Relaxed structures from a DFT study of Si on O's site in TiO2 (I41/amd)

They can include metastable forms and reference structures, such as a clean host or a free molecule. Learned potentials proposed many of the starting structures, and made any amorphous part.

A periodic cell (O47SiTi24, charge +2), relaxed in r2SCAN:
72
Lattice="0 0 9.58 -7.5551 7.5551 0 -9.4438 -1.8888 4.79" pbc="T T T"
Ti -3.878 2.841 1.17
Ti -7.541 6.503 1.161
O -5.695 2.861 1.611
O -9.442 6.797 1.57
O -3.762 2.892 3.149
O -7.588 2.698 3.232
O -11.314 6.581 3.169
O -7.558 6.574 3.159
Ti -5.635 -0.96 3.587
Ti -5.67 2.825 3.602
Ti -9.465 2.997 3.58
Ti -9.433 6.691 3.563
O -9.396 4.767 3.899
O -5.589 0.933 3.979
O -1.861 0.977 3.965
O -13.208 4.707 3.995
O -5.71 4.706 3.976
O -9.55 0.552 4.455
O -9.649 2.977 5.496
O -9.426 6.636 5.534
O -5.685 -0.948 5.559
O -13.167 2.819 5.589
O -5.612 2.825 5.56
Si -10.307 -0.522 5.691
Ti -5.567 0.92 5.946
Ti -1.868 0.967 5.979
Ti -13.222 4.72 5.979
Ti -5.655 4.694 5.979
Ti -9.451 4.825 6.024
O -11.342 0.633 6.341
Ti -9.174 1.36 6.28
O -3.754 0.953 6.364
O -7.556 4.66 6.384
O -15.13 4.781 6.351
O -11.342 4.829 6.397
O -7.428 1.026 6.457
O -1.889 0.857 7.909
O -5.612 0.88 7.987
O -13.241 4.687 7.96
O -9.434 4.712 7.954
O -5.648 4.665 7.958
O -9.411 1.119 8.126
Ti -3.765 0.934 8.375
Ti -11.364 0.982 8.446
Ti -7.528 4.638 8.364
Ti -15.136 4.689 8.362
Ti -11.36 4.739 8.366
Ti -7.442 0.899 8.474
O -7.549 -0.966 8.777
O -7.452 2.81 8.826
O -3.752 2.822 8.776
O -11.355 2.856 8.772
O -7.391 6.548 8.777
O -11.316 6.596 8.786
O -3.824 0.935 10.34
O -7.498 0.911 10.402
O -11.373 0.956 10.356
O -15.127 4.694 10.354
O -11.269 4.726 10.375
O -7.67 4.675 10.381
Ti -7.497 -1.003 10.751
Ti -7.595 2.774 10.809
Ti -11.343 2.871 10.775
Ti -11.34 6.606 10.759
O -9.425 -0.933 11.104
O -5.646 -0.986 11.162
O -9.452 2.786 11.183
O -13.212 2.874 11.176
O -7.522 -0.936 12.736
O -11.323 2.775 12.751
Ti -9.385 -1.107 13.022
Ti -13.209 2.825 13.162

A periodic cell (O47SiTi24, charge +4), relaxed in r2SCAN:
72
Lattice="0 0 9.58 -7.5551 7.5551 0 -9.4438 -1.8888 4.79" pbc="T T T"
Si -1.834 0.957 0.694
Ti -3.911 2.953 1.191
Ti -7.407 6.492 1.188
O -9.362 7.002 1.447
O -5.68 2.786 1.581
O -3.722 2.908 3.125
O -11.261 6.539 3.107
O -7.551 6.56 3.146
O -7.524 2.818 3.191
Ti -5.584 -0.95 3.607
Ti -9.436 2.802 3.592
Ti -5.672 2.85 3.61
Ti -9.392 6.543 3.624
O -9.272 0.912 4.049
O -5.559 0.948 3.995
O -1.87 0.949 3.99
O -13.179 4.724 4
O -9.404 4.694 3.973
O -5.639 4.724 3.998
O -9.414 6.598 5.532
O -5.527 -0.928 5.561
O -9.506 2.829 5.6
O -5.629 2.821 5.583
O -13.155 2.857 5.605
Ti -1.866 0.948 5.834
Ti -5.628 0.949 5.949
Ti -9.304 1.022 5.973
Ti -9.399 4.719 6.004
Ti -5.65 4.723 5.993
Ti -13.152 4.758 5.99
O -11.272 0.578 6.242
O -7.508 0.804 6.355
O -11.289 4.749 6.405
O -7.536 4.678 6.394
O -15.063 4.869 6.378
O -3.658 0.955 6.49
O -9.454 0.973 7.927
O -5.705 0.969 7.965
O -13.205 4.694 7.972
O -5.649 4.723 7.966
O -9.408 4.818 7.977
Ti -7.598 0.93 8.401
Ti -11.336 1.022 8.414
Ti -3.909 0.97 8.356
Ti -15.073 4.718 8.392
Ti -7.529 4.707 8.381
Ti -11.304 4.755 8.356
O -1.875 0.948 8.591
O -7.572 -0.951 8.803
O -7.553 2.828 8.791
O -3.871 2.846 8.811
O -11.283 2.861 8.772
O -11.439 6.623 8.799
O -7.385 6.636 8.855
O -11.34 0.959 10.33
O -7.628 0.921 10.365
O -3.593 0.947 10.405
O -15.149 4.727 10.376
O -11.215 4.723 10.386
O -7.59 4.701 10.392
Ti -7.575 -0.969 10.764
Ti -11.321 2.842 10.793
Ti -7.596 2.779 10.779
Ti -11.451 6.516 10.753
O -5.676 -0.902 11.138
O -9.436 2.814 11.205
O -13.194 2.89 11.178
O -9.53 -0.942 11.285
O -7.473 -0.948 12.763
O -11.311 2.738 12.77
Ti -13.21 2.847 13.149
Ti -9.291 -0.955 13.183

A periodic cell (O47SiTi24, charge +6), relaxed in r2SCAN:
72
Lattice="0 0 9.58 -7.5551 7.5551 0 -9.4438 -1.8888 4.79" pbc="T T T"
Si -1.831 1.076 0.698
Ti -3.946 2.994 1.179
Ti -7.392 6.419 1.212
O -9.319 7.102 1.413
O -5.713 2.832 1.606
O -3.77 2.919 3.134
O -7.553 6.536 3.111
O -11.252 6.62 3.073
O -7.604 2.67 3.206
Ti -9.467 3.08 3.486
Ti -5.582 -0.932 3.596
Ti -5.708 2.843 3.613
Ti -9.395 6.695 3.568
O -9.455 4.798 3.9
O -5.548 0.96 3.99
O -1.813 1.008 3.953
O -5.68 4.728 3.972
O -13.175 4.752 3.97
O -9.491 -0.706 5.441
O -9.473 2.768 5.4
O -5.545 -0.911 5.548
O -9.396 6.632 5.499
O -5.586 2.835 5.575
O -13.147 2.882 5.58
Ti -1.849 0.993 5.814
Ti -5.588 0.968 5.935
Ti -5.638 4.733 5.969
Ti -13.142 4.779 5.967
Ti -9.405 4.766 5.978
Ti -9.28 1.119 6.19
O -11.298 0.682 6.266
O -15.056 4.797 6.349
O -7.479 0.917 6.36
O -7.542 4.624 6.354
O -11.275 4.745 6.363
O -3.628 0.972 6.474
O -5.65 4.743 7.938
O -9.405 4.759 7.916
O -5.663 0.935 7.964
O -9.435 1.116 7.987
O -13.196 4.767 7.955
Ti -3.865 1.016 8.337
Ti -7.506 4.598 8.317
Ti -11.29 4.808 8.333
Ti -7.5 0.907 8.415
Ti -11.418 1.094 8.403
Ti -15.048 4.705 8.367
O -1.811 1.102 8.589
O -11.342 2.908 8.748
O -7.613 -0.947 8.777
O -7.488 2.805 8.799
O -3.909 2.876 8.8
O -7.449 6.54 8.781
O -11.347 6.671 8.773
O -11.366 0.993 10.307
O -7.606 0.911 10.358
O -3.579 1.006 10.387
O -15.159 4.734 10.356
O -7.582 4.68 10.395
O -11.2 4.772 10.361
Ti -7.554 -0.971 10.737
Ti -11.44 6.561 10.726
Ti -7.602 2.752 10.784
Ti -11.348 2.88 10.752
O -5.676 -0.918 11.126
O -9.451 2.872 11.136
O -13.196 2.942 11.161
O -9.524 -0.939 11.263
O -11.304 2.691 12.738
O -7.513 -0.838 12.775
Ti -9.283 -1.196 13.108
Ti -13.203 2.868 13.131

A periodic cell (O47SiTi24, charge +5, atomic moments summing to 0.6 μB), relaxed in r2SCAN:
72
Lattice="0 0 9.58 -7.5551 7.5551 0 -9.4438 -1.8888 4.79" pbc="T T T"
Si -2.026 0.959 0.736
Ti -3.966 2.988 1.186
Ti -7.387 6.421 1.206
O -9.305 7.069 1.455
O -5.711 2.841 1.581
O -3.721 2.905 3.094
O -11.263 6.547 3.075
O -7.537 2.788 3.196
O -7.545 6.522 3.153
Ti -5.591 -0.955 3.61
Ti -9.447 2.804 3.579
Ti -5.685 2.85 3.613
Ti -9.389 6.532 3.598
O -5.55 0.949 3.99
O -1.869 0.951 3.952
O -13.176 4.728 3.996
O -9.421 4.69 3.956
O -5.626 4.716 3.999
O -9.311 0.892 4.091
O -9.412 6.604 5.505
O -5.532 -0.925 5.556
O -5.633 2.82 5.584
O -13.143 2.869 5.599
O -9.492 2.861 5.602
Ti -1.878 0.952 5.78
Ti -5.634 0.951 5.936
Ti -9.285 1.1 5.99
Ti -5.649 4.718 5.992
Ti -13.143 4.767 5.991
Ti -9.394 4.753 6.004
O -11.215 0.518 6.246
O -7.502 0.813 6.359
O -7.533 4.685 6.398
O -15.053 4.837 6.38
O -11.281 4.76 6.4
O -3.647 0.954 6.487
O -9.45 1.011 7.934
O -5.707 0.96 7.965
O -13.198 4.719 7.974
O -5.65 4.731 7.974
O -9.401 4.832 7.971
Ti -3.933 0.973 8.329
Ti -11.292 4.758 8.345
Ti -7.601 0.925 8.406
Ti -11.34 1.032 8.399
Ti -15.062 4.707 8.39
Ti -7.524 4.695 8.372
O -1.85 0.951 8.693
O -7.596 -0.958 8.796
O -7.55 2.828 8.79
O -3.859 2.839 8.814
O -11.295 2.867 8.756
O -11.41 6.635 8.804
O -7.399 6.66 8.896
O -11.354 0.959 10.308
O -7.617 0.907 10.364
O -3.695 0.95 10.442
O -15.168 4.719 10.372
O -11.199 4.711 10.38
O -7.613 4.674 10.397
Ti -7.586 -0.989 10.747
Ti -11.499 6.478 10.745
Ti -11.337 2.836 10.783
Ti -7.62 2.751 10.778
O -5.702 -0.964 11.125
O -9.45 2.786 11.204
O -13.198 2.893 11.176
O -9.553 -0.946 11.286
O -7.481 -0.93 12.758
O -11.317 2.733 12.762
Ti -9.293 -0.954 13.142
Ti -13.207 2.854 13.144

A periodic cell (O95SiTi48, charge +4), relaxed in r2SCAN:
144
Lattice="0 -7.5551 9.58 0 7.5551 9.58 -11.3326 -7.5551 0" pbc="T T T"
O -3.672 -2.842 0.801
Ti -7.508 -4.724 1.178
O -1.837 -0.557 1.431
O -5.652 -4.678 1.598
O -3.736 -1.002 3.115
O -0.029 -0.972 3.144
O -7.557 -4.71 3.177
O -3.776 -4.732 3.177
Ti -9.428 -8.492 3.605
Ti -9.43 -4.72 3.606
Ti -5.663 -4.706 3.592
Ti -1.883 -0.937 3.658
O -9.481 -6.607 3.99
O -5.678 -6.61 3.998
O -5.662 -2.829 3.991
O -1.881 -2.829 3.97
O -1.907 0.942 3.995
O -9.453 -8.495 5.563
O -9.453 -4.72 5.564
O -5.625 -4.725 5.583
O -1.897 -4.717 5.562
O -1.885 -0.95 5.556
O -5.665 -0.942 5.554
O -1.887 2.835 5.557
Ti -5.731 -6.609 5.947
Ti -9.442 -10.385 5.98
Ti -9.469 -6.607 5.963
Ti -1.884 -2.868 5.997
Ti -9.44 -2.827 5.981
Ti -5.677 -2.837 5.985
Ti -1.895 0.942 5.994
O -7.566 -6.609 6.361
O -7.558 -2.831 6.375
O -3.771 -2.807 6.391
O -0.006 -2.819 6.394
O -3.769 0.943 6.377
O -0.014 0.943 6.379
O -0.005 4.704 6.397
O -3.685 -6.612 6.476
O -5.654 0.944 7.936
O -9.445 -10.378 7.962
O -9.462 -6.609 7.952
O -5.728 -6.61 7.962
O -1.883 -2.927 7.971
O -9.444 -2.84 7.963
O -5.671 -2.82 7.963
O -1.894 0.942 7.966
O -1.882 4.809 7.973
Ti -3.937 -6.614 8.323
Ti -3.783 -2.833 8.346
Ti -11.326 -10.395 8.365
Ti -7.56 -10.392 8.374
Ti -7.625 -6.61 8.392
Ti -11.322 -2.838 8.366
Ti -7.558 -2.829 8.375
Ti -7.5 0.945 8.381
Ti -3.778 0.943 8.364
Ti -0.011 0.939 8.362
O -1.895 -6.614 8.585
O -11.186 -12.312 8.834
O -7.566 -8.499 8.782
O -3.899 -8.501 8.797
O -7.567 -4.721 8.783
O -3.899 -4.727 8.798
O -3.778 -0.953 8.784
O -0.009 -0.956 8.776
O -11.186 -0.915 8.837
O -7.55 -0.943 8.78
O -3.779 2.837 8.784
O -0.007 2.84 8.777
O -11.319 -6.614 10.35
Si -1.871 -6.613 10.259
O -7.589 -10.394 10.366
O -7.609 -6.61 10.362
O -3.623 -6.614 10.397
O -7.587 -2.826 10.366
O -3.675 -2.829 10.381
O -0.076 -2.829 10.376
O -7.457 0.946 10.351
O -3.8 0.943 10.356
O -0.072 4.712 10.38
Ti -11.205 -12.182 10.768
Ti -3.931 -8.615 10.767
Ti -7.628 -8.504 10.757
Ti -7.627 -4.715 10.756
Ti -3.93 -4.61 10.768
Ti -11.205 -1.047 10.768
Ti -7.506 -0.938 10.758
Ti -3.773 -0.918 10.77
Ti -0.016 -0.918 10.771
Ti -3.774 2.805 10.772
Ti -0.014 2.799 10.772
O -1.84 -5.115 11.013
O -9.425 -12.416 11.162
O -9.467 -8.522 11.181
O -5.7 -8.485 11.152
O -9.466 -4.702 11.181
O -5.701 -4.743 11.153
O -5.651 -0.988 11.179
O -1.89 -0.909 11.174
O -9.425 -0.806 11.161
O -1.89 2.79 11.174
O -3.736 -4.664 12.697
O -0.029 -4.694 12.722
O -7.556 -8.485 12.759
O -7.555 -4.73 12.761
O -7.557 -0.952 12.758
O -3.775 -0.937 12.757
O -0.006 -0.934 12.756
O -0.006 2.822 12.756
Ti -1.891 -1.002 13.138
Ti -1.892 2.884 13.136
Ti -9.455 -8.502 13.181
Ti -5.684 -8.499 13.183
Ti -9.456 -4.71 13.182
Ti -5.687 -4.717 13.184
Ti -1.884 -4.732 13.239
Ti -5.66 -0.959 13.172
O -5.598 -6.609 13.545
O -9.45 -10.386 13.566
O -9.45 -6.608 13.584
O -9.451 -2.828 13.565
O -5.662 -2.835 13.571
O -1.879 -2.842 13.552
O -1.884 0.941 13.556
O -5.665 -4.723 15.135
O -1.897 -0.955 15.144
O -9.49 -8.493 15.163
O -9.489 -4.723 15.162
O -5.624 -0.94 15.163
Ti -1.882 0.941 15.391
Ti -9.4 -6.606 15.545
Ti -5.65 -6.61 15.536
Ti -5.678 -2.827 15.566
Ti -1.883 -2.805 15.581
O -7.551 -6.609 15.929
O -3.771 -2.863 15.973
O -7.558 -2.833 15.954
O -0.106 0.943 16.054
O -9.39 -6.611 17.541
O -5.672 -2.85 17.544
Ti -11.198 -6.616 17.94
Ti -3.782 -2.839 17.924
O -7.551 -4.723 18.359

A periodic cell (O95SiTi48, charge +6), relaxed in r2SCAN:
144
Lattice="0 -7.5551 9.58 0 7.5551 9.58 -11.3326 -7.5551 0" pbc="T T T"
O -3.655 -2.831 0.809
Ti -7.457 -4.725 1.188
O -1.79 -0.498 1.409
O -5.624 -4.689 1.615
O -3.714 -0.976 3.112
O -0.021 -1.041 3.147
O -7.507 -4.742 3.21
O -3.755 -4.735 3.186
Ti -9.395 -8.492 3.621
Ti -5.608 -4.709 3.625
Ti -5.671 -0.938 3.607
Ti -9.313 -4.716 3.676
Ti -1.888 -0.923 3.669
O -9.507 -6.604 3.985
O -5.643 -6.613 4.016
O -5.637 -2.824 3.998
O -1.892 -2.83 3.973
O -1.844 0.953 3.99
O -9.445 -8.494 5.572
O -9.405 -4.721 5.591
O -5.624 -4.72 5.603
O -1.88 -4.725 5.558
O -5.676 -0.938 5.559
O -1.929 -0.941 5.558
O -1.972 2.834 5.572
Ti -9.447 -10.402 5.973
Ti -9.472 -6.616 5.97
Ti -5.741 -6.613 5.956
Ti -1.911 -2.88 5.975
Ti -9.425 -2.812 5.996
Ti -5.683 -2.825 5.992
Ti -1.926 0.943 6.002
O -0.022 -2.721 6.342
O -7.57 -6.617 6.366
O -7.554 -2.809 6.388
O -3.769 -2.8 6.405
O -3.799 0.941 6.388
O -0.031 0.973 6.377
O -0.015 4.647 6.389
O -3.686 -6.607 6.484
O -9.478 -6.593 7.949
O -9.513 -10.557 7.98
O -5.729 -6.643 7.979
O -1.859 -3.022 7.97
O -9.451 -2.881 7.972
O -5.67 -2.798 7.976
O -5.681 0.917 7.963
O -1.91 0.96 7.963
O -1.896 4.762 7.971
Ti -3.943 -6.603 8.329
Ti -11.33 -2.937 8.312
Ti -0.017 -2.599 8.273
Ti -0.031 1.011 8.326
Ti -7.582 -10.407 8.387
Ti -7.636 -6.622 8.394
Ti -7.552 -2.836 8.387
Ti -3.782 -2.838 8.355
Ti -7.524 0.945 8.406
Ti -3.801 0.941 8.376
O -1.836 -6.491 8.605
O -0.021 -0.891 8.743
O -7.653 -8.518 8.775
O -3.843 -8.482 8.798
O -7.564 -4.731 8.781
O -3.935 -4.722 8.813
O -11.222 -1.039 8.795
O -3.746 -0.959 8.78
O -7.623 -0.938 8.784
O -3.811 2.839 8.791
O -0.027 2.817 8.819
O -0.06 -6.416 10.249
O -0.031 -2.968 10.193
Si -1.853 -6.527 10.288
O -7.539 -10.398 10.374
O -11.311 -6.659 10.374
O -7.604 -6.626 10.356
O -3.599 -6.588 10.396
O -7.558 -2.837 10.368
O -3.701 -2.829 10.386
O -7.491 0.942 10.371
O -3.772 0.938 10.361
O -0.045 4.674 10.418
Ti -7.614 -4.729 10.745
Ti -3.899 -8.597 10.764
Ti -11.331 -8.491 10.805
Ti -7.604 -8.516 10.754
Ti -3.949 -4.602 10.777
Ti -11.191 -1.139 10.836
Ti -7.496 -0.949 10.76
Ti -3.77 -0.92 10.767
Ti -3.757 2.807 10.764
Ti -0.001 2.75 10.836
Ti -11.17 -12.157 11.029
O -5.674 -8.471 11.143
O -1.869 -5.042 11.074
O -9.381 -12.309 11.205
O -9.458 -8.586 11.183
O -5.709 -4.76 11.172
O -9.454 -4.724 11.187
O -5.646 -0.982 11.176
O -1.868 -0.995 11.161
O -9.418 -0.882 11.168
O -1.879 2.781 11.18
O -11.324 -8.529 12.74
O -3.772 -4.668 12.735
O -7.539 -8.473 12.755
O -11.327 -4.741 12.775
O -7.558 -4.739 12.769
O -0.005 -4.587 12.823
O -7.548 -0.925 12.764
O -3.766 -0.934 12.751
Ti -1.897 -1.015 13.134
Ti -1.888 2.889 13.139
Ti -9.422 -8.509 13.187
Ti -9.434 -4.71 13.178
Ti -5.713 -4.719 13.214
Ti -5.647 -0.959 13.181
Ti -1.967 -4.721 13.267
O -1.882 0.927 13.539
O -9.38 -10.375 13.594
O -9.439 -6.615 13.593
O -5.602 -6.609 13.571
O -9.417 -2.833 13.574
O -5.673 -2.831 13.585
O -1.902 -2.844 13.559
O -1.903 -0.963 15.147
O -9.524 -8.488 15.188
O -9.526 -4.722 15.159
O -5.714 -4.722 15.164
O -5.638 -0.939 15.169
Ti -1.912 0.935 15.37
Ti -9.406 -6.592 15.533
Ti -5.671 -6.614 15.555
Ti -5.698 -2.819 15.579
Ti -1.92 -2.805 15.594
O -7.592 -6.631 15.967
O -7.589 -2.813 15.982
O -3.799 -2.845 15.986
O -0.126 0.897 16.045
O -9.469 -6.454 17.586
O -5.692 -2.82 17.563
Ti -11.219 -6.889 17.87
Ti -3.805 -2.833 17.942
O -7.51 -4.728 18.381

A periodic cell (O95SiTi48, charge +5, atomic moments summing to 0.6 μB), relaxed in r2SCAN:
144
Lattice="0 -7.5551 9.58 0 7.5551 9.58 -11.3326 -7.5551 0" pbc="T T T"
O -3.664 -2.858 0.793
Ti -7.507 -4.727 1.172
O -1.778 -0.496 1.43
O -5.656 -4.674 1.591
O -3.729 -0.999 3.091
O -7.557 -4.719 3.176
O -3.781 -4.737 3.167
O -0.027 -1.007 3.151
Ti -9.417 -8.497 3.613
Ti -9.421 -4.723 3.613
Ti -5.664 -4.707 3.586
Ti -1.877 -0.938 3.662
O -9.494 -6.611 3.987
O -5.681 -6.615 3.99
O -5.662 -2.834 3.988
O -1.896 -2.831 3.963
O -1.899 0.938 3.996
O -5.664 -0.948 5.548
O -9.452 -8.501 5.566
O -9.454 -4.721 5.566
O -5.628 -4.731 5.578
O -1.897 -4.722 5.551
O -1.886 -0.957 5.554
O -1.888 2.834 5.558
Ti -5.752 -6.614 5.926
Ti -9.437 -10.393 5.978
Ti -9.475 -6.611 5.957
Ti -1.891 -2.875 5.99
Ti -9.436 -2.826 5.978
Ti -5.681 -2.847 5.983
Ti -1.898 0.938 5.988
O -7.573 -6.612 6.355
O -7.559 -2.832 6.374
O -3.773 -2.814 6.386
O -0.008 -2.825 6.391
O -3.768 0.937 6.367
O -0.018 0.939 6.371
O -0.007 4.704 6.394
O -3.683 -6.616 6.47
O -9.469 -6.613 7.947
O -5.653 0.939 7.924
O -9.451 -10.407 7.961
O -5.74 -6.614 7.955
O -1.884 -2.94 7.964
O -9.45 -2.817 7.964
O -5.671 -2.839 7.964
O -1.897 0.938 7.959
O -1.882 4.818 7.967
Ti -11.328 -10.39 8.344
Ti -3.969 -6.618 8.293
Ti -11.324 -2.848 8.347
Ti -3.782 -2.837 8.335
Ti -0.019 0.935 8.342
Ti -7.561 -10.397 8.373
Ti -7.641 -6.612 8.394
Ti -7.559 -2.829 8.374
Ti -7.491 0.942 8.38
Ti -3.781 0.936 8.354
O -1.869 -6.617 8.666
O -7.585 -8.503 8.777
O -3.881 -8.495 8.803
O -7.587 -4.723 8.778
O -3.88 -4.742 8.805
O -3.778 -0.96 8.773
O -0.015 -0.963 8.765
O -7.541 -0.943 8.774
O -3.778 2.833 8.772
O -0.014 2.842 8.765
O -11.21 -12.342 8.871
O -11.207 -0.885 8.878
O -11.32 -6.617 10.333
Si -2.062 -6.618 10.284
O -7.465 0.942 10.347
O -3.814 0.936 10.345
O -7.614 -10.399 10.359
O -7.593 -6.613 10.358
O -3.727 -6.619 10.428
O -7.607 -2.827 10.361
O -3.667 -2.825 10.374
O -0.067 -2.807 10.378
O -0.062 4.684 10.382
Ti -7.65 -8.509 10.746
Ti -7.649 -4.714 10.747
Ti -11.187 -12.113 10.787
Ti -3.975 -8.656 10.769
Ti -3.972 -4.582 10.772
Ti -11.184 -1.121 10.786
Ti -7.505 -0.941 10.753
Ti -3.78 -0.918 10.764
Ti -0.023 -0.902 10.772
Ti -3.782 2.79 10.763
Ti -0.021 2.775 10.773
O -1.782 -5.184 11.012
O -5.724 -8.546 11.143
O -5.722 -4.692 11.146
O -9.424 -12.414 11.165
O -9.476 -8.515 11.179
O -9.474 -4.714 11.179
O -5.655 -1.001 11.173
O -1.894 -0.907 11.163
O -9.422 -0.817 11.166
O -1.894 2.779 11.163
O -3.727 -4.673 12.675
O -0.027 -4.666 12.73
O -3.78 -0.942 12.748
O -7.56 -8.48 12.757
O -7.56 -4.742 12.759
O -7.556 -0.951 12.757
O -0.012 -0.938 12.751
O -0.012 2.819 12.751
Ti -1.897 -1.013 13.124
Ti -1.899 2.888 13.121
Ti -9.459 -8.507 13.18
Ti -5.697 -8.506 13.185
Ti -9.46 -4.712 13.181
Ti -5.701 -4.719 13.187
Ti -1.878 -4.738 13.246
Ti -5.661 -0.967 13.168
O -5.591 -6.614 13.532
O -1.892 -2.847 13.547
O -1.9 0.938 13.528
O -9.441 -10.387 13.566
O -9.451 -6.612 13.576
O -9.442 -2.834 13.564
O -5.661 -2.84 13.569
O -5.665 -4.727 15.129
O -1.898 -0.956 15.133
O -9.495 -8.494 15.16
O -9.493 -4.729 15.159
O -5.627 -0.943 15.159
Ti -1.899 0.94 15.351
Ti -9.366 -6.611 15.524
Ti -5.638 -6.616 15.522
Ti -5.681 -2.828 15.565
Ti -1.889 -2.802 15.576
O -7.541 -6.616 15.918
O -3.772 -2.867 15.967
O -7.559 -2.839 15.954
O -0.117 0.939 16.036
O -9.386 -6.611 17.526
O -5.671 -2.838 17.544
Ti -11.194 -6.614 17.867
Ti -3.78 -2.846 17.916
O -7.54 -4.728 18.354

A periodic cell (O47SiTi24, charge +6), relaxed in r2SCAN:
72
Lattice="0 0 9.58 -7.5551 7.5551 0 -9.4438 -1.8888 4.79" pbc="T T T"
Ti -3.87 2.82 1.194
Ti -7.716 6.365 1.227
O -5.732 2.819 1.61
O -9.485 6.779 1.559
O -7.625 2.686 3.177
O -3.825 2.827 3.187
O -7.559 6.537 3.161
O -11.299 6.649 3.159
Ti -5.509 -0.943 3.523
Ti -5.729 2.81 3.552
Ti -9.498 2.956 3.565
Ti -9.41 6.699 3.601
O -7.629 -0.935 3.939
O -5.621 0.94 4.026
O -1.821 1.007 3.977
O -5.699 4.707 3.952
O -13.133 4.755 4.014
O -9.461 4.765 3.97
O -9.626 0.784 4.221
Si -7.357 -0.929 5.537
O -9.442 6.688 5.548
O -13.362 2.827 5.586
O -9.338 2.947 5.586
O -5.845 2.882 5.588
O -5.717 -0.93 5.669
Ti -1.874 1.046 5.929
Ti -5.492 1.125 5.962
Ti -9.622 1.253 6.023
Ti -13.012 4.581 5.97
Ti -5.658 4.745 5.981
Ti -9.375 4.87 5.994
O -15.298 5.219 6.247
O -7.759 0.467 6.257
O -3.745 1.046 6.314
O -11.408 0.962 6.39
O -11.274 4.684 6.359
O -7.55 4.857 6.417
O -5.747 1.031 7.849
O -1.963 0.941 7.923
O -13.282 4.684 7.858
O -9.466 1.088 7.955
O -9.464 4.829 7.978
O -5.694 4.849 7.97
Ti -11.415 1.021 8.383
Ti -7.627 1.035 8.373
Ti -3.848 1.001 8.382
Ti -15.112 4.65 8.378
Ti -7.558 4.739 8.354
Ti -11.33 4.75 8.4
O -7.541 -0.927 8.716
O -7.563 2.892 8.727
O -11.389 2.886 8.791
O -3.826 2.86 8.778
O -11.449 6.646 8.767
O -7.684 6.761 8.972
O -7.628 0.957 10.279
O -3.898 0.961 10.331
O -15.101 4.731 10.283
O -11.29 0.991 10.369
O -7.534 4.66 10.395
O -11.374 4.773 10.366
Ti -7.533 -0.948 10.535
Ti -11.353 6.645 10.707
Ti -7.611 2.766 10.812
Ti -11.358 2.877 10.781
O -9.337 -0.92 11.223
O -13.253 2.826 11.175
O -9.478 2.92 11.185
O -5.79 -0.91 11.263
O -11.354 2.81 12.775
Ti -9.579 -0.929 13.032
Ti -13.253 2.85 13.146

A periodic cell (O47SiTi24, charge +6), relaxed in HSE06:
72
Lattice="0 0 9.58 -7.5551 7.5551 0 -9.4438 -1.8888 4.79" pbc="T T T"
Si -1.824 1.069 0.694
Ti -3.949 3.004 1.174
Ti -7.385 6.405 1.22
O -9.318 7.098 1.411
O -5.707 2.837 1.612
O -3.761 2.928 3.122
O -7.561 6.536 3.104
O -11.248 6.615 3.061
O -7.597 2.711 3.19
Ti -9.46 3.109 3.483
Ti -5.581 -0.933 3.599
Ti -5.705 2.845 3.613
Ti -9.397 6.701 3.572
O -9.448 4.806 3.921
O -5.56 0.961 4.002
O -1.827 1.005 3.974
O -5.673 4.727 3.987
O -13.176 4.752 3.981
O -9.483 -0.697 5.422
O -9.456 2.76 5.384
O -5.556 -0.909 5.537
O -9.406 6.634 5.485
O -5.592 2.835 5.561
O -13.165 2.883 5.571
Ti -1.853 0.996 5.808
Ti -5.592 0.97 5.93
Ti -5.638 4.732 5.97
Ti -13.146 4.78 5.966
Ti -9.41 4.773 5.994
Ti -9.267 1.117 6.179
O -11.293 0.672 6.268
O -7.477 0.932 6.372
O -7.547 4.638 6.366
O -11.281 4.746 6.377
O -15.063 4.779 6.366
O -3.621 0.977 6.489
O -5.651 4.732 7.924
O -13.2 4.761 7.942
O -9.407 4.757 7.91
O -5.658 0.939 7.954
O -9.431 1.111 7.957
Ti -3.869 1.015 8.341
Ti -7.505 4.588 8.313
Ti -11.297 4.809 8.333
Ti -7.493 0.909 8.417
Ti -11.422 1.101 8.405
Ti -15.045 4.701 8.375
O -1.809 1.079 8.592
O -7.594 -0.945 8.791
O -7.492 2.807 8.808
O -11.341 2.905 8.76
O -3.901 2.875 8.81
O -7.439 6.529 8.792
O -11.362 6.666 8.786
O -7.602 0.915 10.346
O -11.363 0.995 10.287
O -15.145 4.738 10.348
O -3.574 1.005 10.379
O -7.568 4.682 10.388
O -11.232 4.771 10.353
Ti -7.549 -0.97 10.735
Ti -11.454 6.552 10.723
Ti -7.605 2.753 10.787
Ti -11.349 2.878 10.758
O -5.678 -0.917 11.139
O -9.449 2.889 11.146
O -13.194 2.929 11.174
O -9.54 -0.958 11.275
O -11.299 2.732 12.729
O -7.519 -0.868 12.762
Ti -9.282 -1.229 13.107
Ti -13.204 2.867 13.129
